Relaxed structures: Sr2Rh4NiSb3

One point defect at a time was put into Sr2Rh4NiSb3: Sr vacancy; Sr-on-Rh antisite (site 3 of 3); Sb vacancy (4-fold site). The perfect cell has 30 atoms. Its lattice was held, and the atoms relaxed.

Sr2Rh4NiSb3 (P-4m2), spin-polarized, relaxed in r2SCAN:
{"group": "P-4m2", "cell": {"a": 4.41, "c": 10.692}, "sites": [["Ni", "1a", 0, 0, 0], ["Rh", "1c", 0.5, 0.5, 0.5], ["Rh", "1d", 0, 0, 0.5], ["Rh", "2g", 0, 0.5, 0.1217], ["Sb", "1b", 0.5, 0.5, 0], ["Sb", "2g", 0, 0.5, 0.365], ["Sr", "2g", 0, 0.5, 0.7594]]}

A neutral Sr vacancy in Sr2Rh4NiSb3 (P-4m2), 30-atom cell, spin-polarized, relaxed in r2SCAN:
29
Lattice="4.41 4.41 0 -8.8201 4.41 0 0 0 10.6924" pbc="T T T"
Ni -0.026 0.025 0.012
Ni -4.41 4.41 0.034
Ni 0.026 4.385 0.012
Sb -2.106 2.205 0.057
Sb 2.106 2.205 0.057
Rh -6.638 4.393 1.293
Rh -2.182 4.427 1.293
Rh 2.205 4.41 1.303
Sr -4.407 2.211 2.561
Sr -4.413 6.609 2.561
Sb -6.654 4.444 3.892
Sb -2.166 4.377 3.892
Sb 2.205 4.41 3.891
Rh -2.226 2.195 5.345
Rh -4.41 4.41 5.325
Rh 0.013 4.435 5.338
Rh -6.594 6.625 5.345
Rh -2.205 6.615 5.336
Rh -4.423 8.795 5.338
Sb 0 2.205 6.724
Sb -4.416 2.218 6.795
Sb -4.404 6.602 6.795
Sr -6.628 4.413 8.131
Sr -2.192 4.407 8.131
Sr 2.205 4.41 8.137
Rh 0 2.205 9.313
Rh -4.354 2.201 9.43
Rh -4.466 6.619 9.43
Sb -2.205 6.615 10.672

A neutral Sr vacancy in Sr2Rh4NiSb3 (P-4m2), 30-atom cell, spin-polarized, relaxed in PBEsol:
29
Lattice="4.3408 4.3408 0 -8.6816 4.3408 0 0 0 10.7453" pbc="T T T"
Ni -0.018 0.031 0.014
Ni -4.341 4.341 0.024
Ni 0.018 4.31 0.014
Sb -2.049 2.177 0.065
Sb 2.049 2.164 0.065
Rh -6.522 4.313 1.321
Rh 2.17 4.341 1.329
Rh -2.16 4.368 1.321
Sr -4.338 2.172 2.553
Sr -4.344 6.509 2.553
Sb -2.13 4.306 3.903
Sb 2.17 4.341 3.897
Sb -6.552 4.375 3.903
Rh -2.198 2.16 5.371
Rh -4.341 4.341 5.35
Rh 0.014 4.372 5.37
Rh -6.484 6.522 5.371
Rh -2.17 6.511 5.363
Rh -4.354 8.65 5.37
Sb -4.351 2.189 6.845
Sb 0 2.17 6.753
Sb -4.331 6.492 6.845
Sr -6.524 4.345 8.185
Sr -2.158 4.337 8.185
Sr 2.17 4.341 8.192
Rh 0 2.17 9.319
Rh -4.27 2.162 9.463
Rh -4.412 6.519 9.463
Sb -2.17 6.511 10.708

A neutral Sr-on-Rh antisite (site 3 of 3) in Sr2Rh4NiSb3 (P-4m2), 30-atom cell, spin-polarized, relaxed in r2SCAN:
30
Lattice="4.41 4.41 0 -8.8201 4.41 0 0 0 10.6924" pbc="T T T"
Sb -2.205 6.615 0.251
Ni -0.253 4.903 0.396
Ni -4.157 8.327 0.396
Rh 2.205 4.41 1.149
Rh -2.381 4.257 1.355
Rh -6.439 4.563 1.355
Sr 0 2.205 2.642
Sr -4.351 6.614 2.793
Sr -0.059 6.617 2.793
Sb 2.205 4.41 3.757
Sb -2.184 4.339 3.907
Sb -6.636 4.481 3.907
Rh -2.205 6.615 5.233
Rh -0.039 0.08 5.268
Rh -2.154 2.141 5.301
Rh 2.154 2.269 5.301
Rh 0.039 4.331 5.268
Rh -4.41 4.41 5.274
Sb 0 6.547 6.59
Sb -4.41 6.683 6.59
Sb 0 2.205 6.849
Sr -2.321 4.32 8.007
Sr -6.499 4.5 8.007
Sr 2.205 4.41 8.06
Rh -3.902 6.623 9.045
Rh -0.508 6.607 9.045
Sr 0 2.205 10.09
Ni -4.41 4.41 10.543
Sb -2.927 2.175 10.607
Sb -5.893 6.645 10.607

A neutral Sr-on-Rh antisite (site 3 of 3) in Sr2Rh4NiSb3 (P-4m2), 30-atom cell, spin-polarized, relaxed in PBEsol:
30
Lattice="4.3408 4.3408 0 -8.6816 4.3408 0 0 0 10.7453" pbc="T T T"
Sb -2.17 6.511 0.289
Ni -0.261 4.789 0.407
Ni -4.079 8.233 0.407
Rh 2.17 4.341 1.167
Rh -2.387 4.172 1.388
Rh -6.295 4.51 1.388
Sr 0 2.17 2.616
Sr -4.284 6.522 2.799
Sr -0.057 6.5 2.799
Sb 2.17 4.341 3.762
Sb -2.153 4.264 3.913
Sb -6.528 4.417 3.913
Rh -2.17 6.511 5.243
Rh -0.038 0.09 5.294
Rh -2.122 2.104 5.335
Rh 2.122 2.237 5.335
Rh -4.341 4.341 5.311
Rh 0.038 4.251 5.294
Sb -0.014 6.434 6.645
Sb -4.326 6.589 6.645
Sb 0 2.17 6.904
Sr -2.306 4.23 8.047
Sr -6.375 4.451 8.047
Sr 2.17 4.341 8.117
Rh -0.552 6.467 9.082
Rh -3.788 6.555 9.082
Sr 0 2.17 10.128
Ni -4.341 4.341 10.546
Sb -2.903 2.137 10.638
Sb -5.778 6.544 10.638

A neutral Sb vacancy (4-fold site) in Sr2Rh4NiSb3 (P-4m2), 30-atom cell, spin-polarized, relaxed in r2SCAN:
29
Lattice="4.41 4.41 0 -8.8201 4.41 0 0 0 10.6924" pbc="T T T"
Sb -2.304 6.94 0.035
Sb -2.114 2.178 0.051
Rh -6.624 5.255 0.242
Rh 2.169 4.226 1.17
Rh -2.192 4.521 1.221
Sr 0.085 2.102 2.521
Sr -4.514 6.543 2.527
Sr -4.413 2.212 2.555
Sb 2.185 4.382 3.848
Sb -2.177 4.368 3.87
Sb -6.639 4.352 4.107
Rh -2.187 2.165 5.347
Rh 2.175 2.217 5.405
Rh -4.362 4.366 5.403
Rh 0.007 4.358 5.368
Rh 4.336 4.39 5.432
Rh -2.202 6.518 5.428
Sb 0.044 6.553 6.849
Sb -0.02 2.198 6.906
Sb -4.441 6.571 6.869
Sr -6.632 4.364 8.034
Sr -2.215 4.44 8.247
Sr 2.222 4.347 8.279
Rh -0.002 6.574 9.5
Rh 0.234 2.142 9.62
Rh -4.648 6.538 9.569
Ni -4.348 4.352 10.658
Ni -0.001 4.368 10.689
Ni -4.503 8.704 10.677

A neutral Sb vacancy (4-fold site) in Sr2Rh4NiSb3 (P-4m2), 30-atom cell, spin-polarized, relaxed in PBEsol:
29
Lattice="4.3408 4.3408 0 -8.6816 4.3408 0 0 0 10.7453" pbc="T T T"
Ni -8.496 4.292 0.023
Ni -4.529 4.285 0.025
Ni -0.011 4.289 0.02
Sb -2.159 2.085 0.111
Sb -2.216 6.921 0.145
Rh -6.498 5.83 0.153
Rh 2.2 3.996 1.123
Rh -2.217 4.434 1.24
Sr 0.069 2.05 2.51
Sr -4.414 6.398 2.557
Sr -0.012 6.48 2.585
Sb 2.163 4.268 3.812
Sb -2.153 4.268 3.871
Sb -6.533 4.267 4.106
Rh -2.168 2.089 5.341
Rh 2.139 2.168 5.445
Rh -4.293 4.257 5.433
Rh 0.017 4.259 5.357
Rh 4.26 4.293 5.437
Rh -2.153 6.388 5.441
Sb -0.057 2.145 6.921
Sb 0.047 6.4 6.89
Sb -4.344 6.45 6.896
Sr -6.526 4.308 8.111
Sr 2.216 4.196 8.418
Sr -2.218 4.343 8.389
Rh -4.409 6.437 9.535
Rh -0.028 6.431 9.511
Rh 0.075 2.141 9.578
